Relaxed structures: BaNb2V2O11

In BaNb2V2O11, every V atom was replaced by P, Ta or Bi. Each began in the structure of BaNb2V2O11, and the atoms and the lattice relaxed within its symmetry.

BaNb2Bi2O11 (R-3m), held on the lattice of BaNb2V2O11, relaxed in PBE (VASP):
{"group": "R-3m", "cell": {"a": 5.6, "c": 28.609}, "sites": [["Ba", "3a", 0, 0, 0], ["Bi", "6c", 0, 0, 0.3894], ["Nb", "6c", 0, 0, 0.132], ["O", "6c", 0, 0, 0.3199], ["O", "9d", 0, 0.5, 0.5], ["O", "18h", 0.0391, 0.5195, 0.7492]]}
